Relaxed structures: In3GaAl3As7

One point defect at a time was put into In3GaAl3As7: Al vacancy (site 3 of 3); As vacancy (site 2 of 7); As vacancy (site 6 of 7). The perfect cell has 28 atoms. Its lattice was held, and the atoms relaxed.

In3GaAl3As7 (Imm2), relaxed in PBEsol:
{"group": "Imm2", "cell": {"a": 4.133, "b": 4.136, "c": 40.913}, "sites": [["Al", "2b", 0, 0.5, 0.1021], ["Al", "2b", 0, 0.5, 0.535], ["Al", "2b", 0, 0.5, 0.8237], ["As", "2a", 0, 0, 0.0015], ["As", "2a", 0, 0, 0.1351], ["As", "2a", 0, 0, 0.2906], ["As", "2a", 0, 0, 0.4346], ["As", "2a", 0, 0, 0.5685], ["As", "2a", 0, 0, 0.7128], ["As", "2a", 0, 0, 0.8567], ["Ga", "2b", 0, 0.5, 0.9679], ["In", "2b", 0, 0.5, 0.2515], ["In", "2b", 0, 0.5, 0.3958], ["In", "2b", 0, 0.5, 0.6742]]}

A neutral Al vacancy (site 3 of 3) in In3GaAl3As7 (Imm2), 28-atom cell, relaxed in PBEsol:
27
Lattice="-4.1326 4.1355 0 -4.1326 -4.1355 0 2.0663 2.0678 20.4563" pbc="T T T"
As -4.134 0.008 0.025
As -4.131 4.127 0.025
Ga -4.133 -2.068 1.425
Ga -4.133 2.068 1.467
As -2.092 -2.067 2.845
As -2.041 2.067 2.845
In -6.199 0 4.506
In -2.066 0 4.507
As -4.133 0.191 6.188
As -4.132 3.945 6.188
Al -4.133 -2.068 7.233
As -5.971 2.068 8.238
As -2.295 2.068 8.238
In -6.199 0 9.918
In -2.066 0 9.918
As -4.132 -0.041 11.568
As 0 0.041 11.568
In -4.133 2.068 13.155
In 0 2.068 13.24
As -6.177 2.067 14.844
As -2.089 2.069 14.844
Al -2.066 0 16.236
Al -2.066 4.136 16.239
As -4.13 -0.004 17.657
As -0.002 0.004 17.657
Al -4.133 2.068 19.069
Al 0 2.068 19.074

A neutral As vacancy (site 2 of 7) in In3GaAl3As7 (Imm2), 28-atom cell, relaxed in PBEsol:
27
Lattice="-4.1326 4.1355 0 -4.1326 -4.1355 0 2.0663 2.0678 20.4563" pbc="T T T"
Ga -3.921 2.072 1.135
Ga -4 -2.063 1.245
As -6.022 2.071 2.556
As -1.933 2.073 2.614
In -6.11 0.027 4.212
In -1.978 -0.018 4.209
As -4.057 0 5.846
As -4.06 4.145 5.846
Al -4.112 -2.063 7.233
Al -4.103 2.073 7.226
As -6.187 2.063 8.62
As -2.058 2.082 8.628
In -2.127 0.002 10.232
In -2.124 4.143 10.27
As -4.189 0.005 11.874
As -0.095 0.005 11.878
In -4.292 2.072 13.489
In -0.16 2.075 13.489
As -2.236 -2.236 15.167
As -2.236 2.244 15.167
Al -2.756 0.003 15.917
Al -2.676 4.135 17.004
As -4.366 0.005 17.692
Al 0.261 1.959 18.8
Al -3.872 2.185 18.8
As -1.825 2.008 20.226
As -5.957 2.137 20.227

A neutral As vacancy (site 6 of 7) in In3GaAl3As7 (Imm2), 28-atom cell, relaxed in PBEsol:
27
Lattice="-4.1326 4.1355 0 -4.1326 -4.1355 0 2.0663 2.0678 20.4563" pbc="T T T"
As -4.141 -0.151 0.005
As -4.139 3.958 0.091
Ga -4.14 -2.189 1.432
Ga -4.14 1.823 1.504
As -6.253 1.8 2.864
As -2.027 1.797 2.864
In -6.506 -0.295 4.522
In -1.771 -0.295 4.526
As -4.14 0.211 5.703
Al -4.141 2.538 6.583
Al -4.14 -1.344 7.516
As -1.927 -1.891 8.346
As -2.221 2.246 8.344
In -6.209 0.162 10.024
In -2.072 0.165 10.023
As -4.14 0.054 11.634
As -0.008 0.094 11.638
In -4.144 2.118 13.245
In -0.004 2.126 13.284
As -6.196 2.038 14.895
As -2.084 2.041 14.885
Al -2.073 -0.041 16.285
Al -2.075 4.083 16.29
As -4.137 -0.1 17.69
As -4.144 4.039 17.691
Al -4.166 1.952 19.105
Al 0.018 1.952 19.107
